Crystal record: Co2AgSn (P4/mmm)

Co2AgSn was modelled from Co2CuAl (P2/m; itself made from Al by substitution) by replacing Cu by Ag, then replacing Al by Sn.

Method
Structure relaxed by PBEsol in the program VASP. Also run on that structure: the hybrid HSE06 (our DFT code).

Computing times, on virtual CPUs of a shared AMD EPYC server
Method | k-points | One run
PBEsol (VASP) | 11×10×10 | not given
MS0 (VASP) | 11×10×10 | not given
HSE06 (our DFT code) | 10×10×10 | 70 s on 12 CPUs
RPA@PBEsol (VASP) | n/a | not given
PBEsol+DMFT (w2dynamics) | 10×8×8 | not given
One run is the wall time to compute the 4-atom cell from scratch, at fixed geometry with those k-points, plus any analysis of its bands, orbitals and charges, which differs between methods. The RPA's time for a cell covers about twenty starts of its program, on the primitive cell and several k-meshes, which count as one run. DMFT's k-points and times are for primitive cells, which can have fewer atoms, and one run covers its bands and all the iterations of its loop.

A machine-learned potential finds that this structure, once disturbed, distorts and gains at least 6 meV per atom. The anisotropy is the energy with the spins across an axis, as a mean over such directions, less that with them along it. Here that axis is the crystal's main axis of symmetry. It is the spin-orbit part alone, with no dipolar or shape energy, for a perfectly ordered crystal at 0 K, from the magnetic force theorem on a finer k-mesh than the one listed (in the first method, 19×16×16). In tests on 17 metals, PBEsol gave the measured sign for 16, but came within a factor of two for only 10. HSE06 tends to make a metal's bands too wide and its moments too large, so a GGA is often nearer to measurement. Bulk Co2AgSn (Co2AgSn) was computed with parallel spins. At its relaxed geometry under PBEsol, the lower of two antiparallel starts ends about 25 meV per magnetic atom higher, and no other order was tried.

Structure
Tetragonal, P4/mmm (No. 123), with a = 4.028 Å, c = 3.434 Å
Sn 1a (0, 0, 0)
Co 2e (0, 1/2, 1/2)
Ag 1c (1/2, 1/2, 0)

Properties
Method | Formation energy (eV/atom) | Spin moment per atom (μB) | Volume per atom (Å³) | Magnetocrystalline anisotropy (positive for an easy axis), in meV/atom
PBEsol | 0.202 | 0.30 | 13.93 | −0.136
HSE06 | n/a | 0.78 | n/a | n/a

It has no band gap in PBEsol, and the states at the Fermi level are mainly Co d. It has none in HSE06 either. r2SCAN in our DFT code has no result, as it relaxes the crystal to another structure. Dynamical mean-field theory (PBEsol+DMFT in w2dynamics; U = 7.3 eV and J = 0.88 eV on Co d) describes the paramagnet at 600 K. Such results depend on U and J. The paramagnet is a Fermi liquid. It has a mass enhancement of 2.1 and no large unscreened d moment.

Stability
At 0 K, PBEsol finds no imaginary vibration at the zone centre, though the machine-learned potential MACE-MPA-0 finds it unstable, with imaginary vibration in a supercell of 32 atoms (down to 63i cm⁻¹). In PBEsol it is unstable against its elements. The RPA's numerical error is about 5 meV per atom in a crystal with a clear gap and 15 in one without (40 in a magnetic metal), or at times three times that, so it doesn't resolve smaller differences. Its formation energies count from magnetic elements whose own energies can be 0.1 to 0.2 eV per atom off. In RPA@PBEsol (VASP), at the PBEsol geometry and so with some strain energy, this crystal's formation energy from the elements is 0.243 eV/atom.